Relaxed structures: La4Se3S3

In La4Se3S3, every La atom was replaced by Y or Lu. Each began in the structure of La4Se3S3, and the atoms and the lattice relaxed within its symmetry.

Y4Se3S3 (Pmc21), relaxed in PBEsol:
{"group": "Pmc2_1", "cell": {"a": 3.905, "b": 15.572, "c": 7.331}, "sites": [["S", "2a", 0, 0.3137, 0.3798], ["S", "2b", 0.5, 0.0331, 0.3486], ["S", "2b", 0.5, 0.3519, 0.9994], ["Se", "2a", 0, 0.1388, 0.0058], ["Se", "2a", 0, 0.4689, 0.6424], ["Se", "2b", 0.5, 0.1811, 0.6259], ["Y", "2a", 0, 0.0415, 0.6386], ["Y", "2a", 0, 0.2941, 0.7754], ["Y", "2b", 0.5, 0.2063, 0.238], ["Y", "2b", 0.5, 0.4417, 0.346]]}

Y4Se3S3 (Pmc21), relaxed in r2SCAN:
{"group": "Pmc2_1", "cell": {"a": 3.948, "b": 15.911, "c": 7.42}, "sites": [["S", "2a", 0, 0.3126, 0.3792], ["S", "2b", 0.5, 0.0323, 0.349], ["S", "2b", 0.5, 0.3467, 0.9982], ["Se", "2a", 0, 0.1388, 0.011], ["Se", "2a", 0, 0.4686, 0.6419], ["Se", "2b", 0.5, 0.1803, 0.6266], ["Y", "2a", 0, 0.0413, 0.6415], ["Y", "2a", 0, 0.293, 0.7751], ["Y", "2b", 0.5, 0.2044, 0.2396], ["Y", "2b", 0.5, 0.4382, 0.3378]]}

Lu4Se3S3 (Pmc21), relaxed in PBEsol:
{"group": "Pmc2_1", "cell": {"a": 3.804, "b": 15.466, "c": 7.197}, "sites": [["Lu", "2a", 0, 0.0412, 0.6383], ["Lu", "2a", 0, 0.2928, 0.7766], ["Lu", "2b", 0.5, 0.2051, 0.238], ["Lu", "2b", 0.5, 0.4372, 0.3403], ["S", "2a", 0, 0.3121, 0.382], ["S", "2b", 0.5, 0.0332, 0.3475], ["S", "2b", 0.5, 0.3474, 0.0016], ["Se", "2a", 0, 0.1383, 0.0075], ["Se", "2a", 0, 0.4677, 0.6438], ["Se", "2b", 0.5, 0.1802, 0.6245]]}

Lu4Se3S3 (Pmc21), relaxed in r2SCAN:
{"group": "Pmc2_1", "cell": {"a": 3.844, "b": 15.748, "c": 7.278}, "sites": [["Lu", "2a", 0, 0.0409, 0.6409], ["Lu", "2a", 0, 0.292, 0.7757], ["Lu", "2b", 0.5, 0.2037, 0.24], ["Lu", "2b", 0.5, 0.4346, 0.3321], ["S", "2a", 0, 0.3116, 0.3813], ["S", "2b", 0.5, 0.0322, 0.3481], ["S", "2b", 0.5, 0.3432, 0.9997], ["Se", "2a", 0, 0.1387, 0.013], ["Se", "2a", 0, 0.4679, 0.6436], ["Se", "2b", 0.5, 0.1795, 0.6255]]}

Y4Se3S3 (Pmc21), held on the lattice of La4Se3S3, relaxed in HSE06:
{"group": "Pmc2_1", "cell": {"a": 4.209, "b": 16.36, "c": 7.735}, "sites": [["S", "2a", 0, 0.3081, 0.3746], ["S", "2b", 0.5, 0.0309, 0.352], ["S", "2b", 0.5, 0.3306, 0.9945], ["Se", "2a", 0, 0.1342, 0.0254], ["Se", "2a", 0, 0.4689, 0.653], ["Se", "2b", 0.5, 0.1803, 0.6301], ["Y", "2a", 0, 0.0389, 0.6676], ["Y", "2a", 0, 0.2909, 0.7707], ["Y", "2b", 0.5, 0.1969, 0.2443], ["Y", "2b", 0.5, 0.4264, 0.2878]]}

Y4Se3S3 (Pmc21), held on the lattice of La4Se3S3, relaxed in PBEsol:
{"group": "Pmc2_1", "cell": {"a": 4.181, "b": 16.045, "c": 7.641}, "sites": [["S", "2a", 0, 0.3083, 0.376], ["S", "2b", 0.5, 0.0313, 0.3504], ["S", "2b", 0.5, 0.3367, 0.9978], ["Se", "2a", 0, 0.1361, 0.019], ["Se", "2a", 0, 0.4688, 0.6416], ["Se", "2b", 0.5, 0.1807, 0.6294], ["Y", "2a", 0, 0.0393, 0.6586], ["Y", "2a", 0, 0.2908, 0.7756], ["Y", "2b", 0.5, 0.1997, 0.2426], ["Y", "2b", 0.5, 0.4311, 0.309]]}

Y4Se3S3 (Pmc21), held on the lattice of La4Se3S3, relaxed in r2SCAN:
{"group": "Pmc2_1", "cell": {"a": 4.225, "b": 16.387, "c": 7.771}, "sites": [["S", "2a", 0, 0.3082, 0.3735], ["S", "2b", 0.5, 0.0306, 0.3518], ["S", "2b", 0.5, 0.3309, 0.9934], ["Se", "2a", 0, 0.1343, 0.0266], ["Se", "2a", 0, 0.4689, 0.656], ["Se", "2b", 0.5, 0.1805, 0.6307], ["Y", "2a", 0, 0.0389, 0.6684], ["Y", "2a", 0, 0.2914, 0.7693], ["Y", "2b", 0.5, 0.1967, 0.2448], ["Y", "2b", 0.5, 0.4263, 0.2854]]}
